Crystal record: Mn2Cu3Al (P4mm)

Mn2Cu3Al was derived from Mn2Au3Al (P4mm) by replacing Au by Cu.

Method
GPAW relaxed the cell in PBEsol, with GPAW's PBE PAW data sets, plane waves to 550 eV, Gaussian smearing of 0.1 eV. That geometry also served for r2SCAN (Quantum ESPRESSO) and mBEEF (VASP). A copy was also relaxed with the machine-learned potential PET-OMat-S.

Computing times, on virtual CPUs of a shared Intel Xeon server
Method | k-points | One run
PBEsol (GPAW) | 11×11×4 | 4 min on 2 CPUs
r2SCAN (Quantum ESPRESSO) | 11×11×4 | not given
mBEEF (VASP) | 11×11×4 | not given
PET-OMat-S | n/a | under 1 s on 1 CPU
PBEsol+DMFT (w2dynamics) | 18×18×6 | not given
One run is the wall time to compute the 6-atom cell from scratch, at fixed geometry with those k-points, plus any analysis of its bands, orbitals and charges, which differs between methods. DMFT's k-points and times are for primitive cells, which can have fewer atoms, and one run covers its bands and all the iterations of its loop.

The cell's proportions changed by 45% as it relaxed. The formation energy's elemental references include antiferromagnetic fcc Mn. mBEEF is a meta-GGA that was fitted to molecules, solids and adsorption together. The density of states is a broadened average over interpolated bands, and can be 20% or more from the value at the Fermi level itself. Bulk Mn2Cu3Al was computed with parallel spins. At its relaxed geometry under PBEsol, one antiparallel start ends within 15 meV per magnetic atom, so the true order is left open.

Structure
The crystal is tetragonal (P4mm). Its primitive cell in POSCAR format:
Mn2Cu3Al
1.0
2.7424 0 0
0 2.7424 0
0 0 9.8443
Al Mn Cu
1 2 3
Direct
0.5 0.5 0.8335
0 0 0.0026
0.5 0.5 0.4905
0 0 0.3244
0 0 0.6621
0.5 0.5 0.1672

Stability
At 0 K, PET-OMat-S finds no imaginary vibration in a supercell of 24 atoms. In PBEsol it is unstable against its elements.

Properties
Property | Method and value
Formation energy (eV/atom) | PBEsol gives 0.068, PET-OMat-S gives −0.004
Spin moment per atom (μB) | PBEsol gives 1.00, r2SCAN gives 1.25, mBEEF gives 1.22
Volume per atom (Å³) | PBEsol gives 12.34, PET-OMat-S gives 12.82
Bulk modulus (GPa) | PET-OMat-S gives 111
Density of states at E_F (states/eV per atom) | PBEsol gives 0.65, r2SCAN gives 0.40, mBEEF gives 0.43

It has no band gap in PBEsol, and the states at the Fermi level are mainly Mn d. Dynamical mean-field theory (PBEsol+DMFT in w2dynamics; U = 6 eV and J = 0.76 eV on Mn d) describes the paramagnet at 600 K. Such results depend on U and J. The paramagnet is a bad metal, in which d electrons of Mn scatter too strongly to form quasiparticles, so it has no mass enhancement. It has unscreened d moments of up to 3.5 μB.